Tetragonal LaZnSn2 from first principles

This crystal was built from YZnSn2 (P4/nmm) by replacing Y by La.

PBEsol: plane-wave DFT (our DFT code), gave the structure
HSE06: hybrid DFT (our DFT code), relaxed for itself
SevenNet-0: machine-learned potential, relaxed for itself

Computing times, on virtual CPUs of a shared AMD EPYC server
Method | k-points | One run
PBEsol (our DFT code) | 9×9×4 | 57 s on 1 CPU
r2SCAN (our DFT code) | 9×9×4 | 53 s on 1 CPU
HSE06 (our DFT code) | 7×7×3 | 55 s on 4 CPUs
HISS (our DFT code) | 7×7×3 | 2 min on 4 CPUs
SevenNet-0 | n/a | under 1 s on 1 CPU
One run is the wall time to compute the 8-atom cell from scratch, at fixed geometry with those k-points, plus any analysis of its bands, orbitals and charges, which differs between methods.

HSE06 tends to make a metal's bands too wide and its moments too large, so a GGA is often nearer to measurement. The density of states is a broadened average over interpolated bands, and can be 20% or more from the value at the Fermi level itself.

Property | Method and value
Formation energy (eV/atom) | PBEsol gives −0.558, HSE06 gives −0.574, SevenNet-0 gives −0.561
Volume per atom (Å³) | PBEsol gives 24.76, HSE06 gives 25.80, SevenNet-0 gives 26.34
Bulk modulus (GPa) | PBEsol gives 62, HSE06 gives 59, SevenNet-0 gives 49
Density of states at E_F (states/eV per atom) | PBEsol gives 0.45, HSE06 gives 0.42
Shear modulus (GPa) | PBEsol gives 37, HSE06 gives 37, SevenNet-0 gives 10
Debye temperature from elasticity (K) | PBEsol gives 252, HSE06 gives 256, SevenNet-0 gives 134

It has no band gap in PBEsol, and the states at the Fermi level are mainly Sn p and La d. It has none in HSE06 or HISS either. r2SCAN-L in the program VASP has no result, as it failed a test of convergence.

At 0 K, PBEsol finds no imaginary vibration at the zone centre.

The crystal is tetragonal (P4/nmm). Its primitive cell in JSON:
{"lattice_angstrom": [[-4.4587, 0.0, 0.0], [0.0, -4.4587, 0.0], [0.0, 0.0, 9.9633]], "species": ["Zn", "Zn", "La", "La", "Sn", "Sn", "Sn", "Sn"], "fractional": [[0.0, 0.0, 0.0], [0.5, 0.5, 0.0], [0.5, 0.0, 0.2427], [0.0, 0.5, 0.7573], [0.0, 0.0, 0.5], [0.5, 0.5, 0.5], [0.5, 0.0, 0.8312], [0.0, 0.5, 0.1688]]}